Crystal record: Ga4BAs3Sb2 (R3m)

The starting structure is that of GaAs (F-43m), with 1/5 of the Ga replaced by B and 2/5 of the As replaced by Sb in one ordered arrangement.

How was it computed?
The geometry is from r2SCAN (our DFT code, 500 eV cutoff) under symmetry constraints. Single-point runs followed with the hybrid HSE06 (VASP). Values from PBEsol (our DFT code) follow a separate relaxation.

Computing times, on virtual CPUs of a shared AMD EPYC server
Method | k-points | One run
r2SCAN (our DFT code) | 7×7×7 | 2.3 min on 1 CPU
r2SCAN (VASP) | 7×7×7 | not given
PBEsol (our DFT code) | 7×7×7 | 85 s on 1 CPU
r2SCAN+SOC (our DFT code) | 7×7×7 | 2.9 min on 2 CPUs
HISS (our DFT code) | 4×4×4 | 2.1 min on 2 CPUs
HSE06 (VASP) | 4×4×4 | not given
One run is the wall time to compute the 10-atom cell from scratch, at fixed geometry with those k-points, plus any analysis of its bands, orbitals and charges, which differs between methods. Semilocal runs correct the energies, forces and stresses of HISS (our DFT code) and HSE06 (VASP) for a coarse k-mesh, and a single run's time leaves them out.

Spin-orbit coupling is left out of the properties listed below, though the crystal holds Sb. The HSE06 k-mesh is coarse, which can put its gap about 0.1 eV off.

Where are the atoms?
Trigonal, R3m (No. 160, hexagonal axes), with a = 4.014 Å, c = 49.455 Å
B 3a (0, 0, 0.4006)
Ga 3a (0, 0, 0.9992), 3a (0, 0, 0.8012), 3a (0, 0, 0.2002), 3a (0, 0, 0.5997)
As 3a (0, 0, 0.8504), 3a (0, 0, 0.2498), 3a (0, 0, 0.6493)
Sb 3a (0, 0, 0.0529), 3a (0, 0, 0.4468)

What does the calculation predict?
Method | Band gap (eV) | Formation energy (eV/atom) | Volume per atom (Å³) | Bulk modulus (GPa)
r2SCAN | 0.00 | −0.182 | 23.00 | n/a
HSE06 | 0.42 | n/a | n/a | n/a
PBEsol | 0.00 | −0.067 | 22.82 | 69

It has no band gap in r2SCAN. The hybrid HISS in our DFT code disagrees on the band gap, giving 0.72 eV.

What is known of its stability?
At 0 K, PBEsol finds no imaginary vibration at the zone centre.